Relaxed structures: HfZr3O8

In HfZr3O8, every Zr atom was replaced by Ti, V, Nb or Sn. Each began in the structure of HfZr3O8, and the atoms and the lattice relaxed within its symmetry.

HfTi3O8 (Pmm2), relaxed in PBE (VASP):
{"group": "Pmm2", "cell": {"a": 3.802, "b": 6.204, "c": 6.42}, "sites": [["Hf", "1b", 0, 0.5, 0.0704], ["O", "1c", 0.5, 0, 0.1768], ["O", "1c", 0.5, 0, 0.5834], ["O", "1d", 0.5, 0.5, 0.1778], ["O", "1d", 0.5, 0.5, 0.5824], ["O", "2g", 0, 0.2311, 0.906], ["O", "2g", 0, 0.2509, 0.333], ["Ti", "1a", 0, 0, 0.0754], ["Ti", "2h", 0.5, 0.2473, 0.4279]]}

HfSn3O8 (Pmm2), unstable to distortion according to a learned potential, relaxed in PBE (VASP):
{"group": "Pmm2", "cell": {"a": 3.547, "b": 7.307, "c": 5.458}, "sites": [["Hf", "1b", 0, 0.5, 0.0038], ["O", "1c", 0.5, 0, 0.1775], ["O", "1c", 0.5, 0, 0.6757], ["O", "1d", 0.5, 0.5, 0.1769], ["O", "1d", 0.5, 0.5, 0.6894], ["O", "2g", 0, 0.2505, 0.8214], ["O", "2g", 0, 0.262, 0.3183], ["Sn", "1a", 0, 0, 0.9864], ["Sn", "2h", 0.5, 0.2525, 0.5055]]}

HfSn3O8 (Pmm2), held on the lattice of HfZr3O8, relaxed in PBE (VASP):
{"group": "Pmm2", "cell": {"a": 3.615, "b": 7.227, "c": 5.268}, "sites": [["Hf", "1b", 0, 0.5, 0.0046], ["O", "1c", 0.5, 0, 0.1876], ["O", "1c", 0.5, 0, 0.6853], ["O", "1d", 0.5, 0.5, 0.1834], ["O", "1d", 0.5, 0.5, 0.6935], ["O", "2g", 0, 0.2498, 0.815], ["O", "2g", 0, 0.2593, 0.3112], ["Sn", "1a", 0, 0, 0.9935], ["Sn", "2h", 0.5, 0.2512, 0.4998]]}
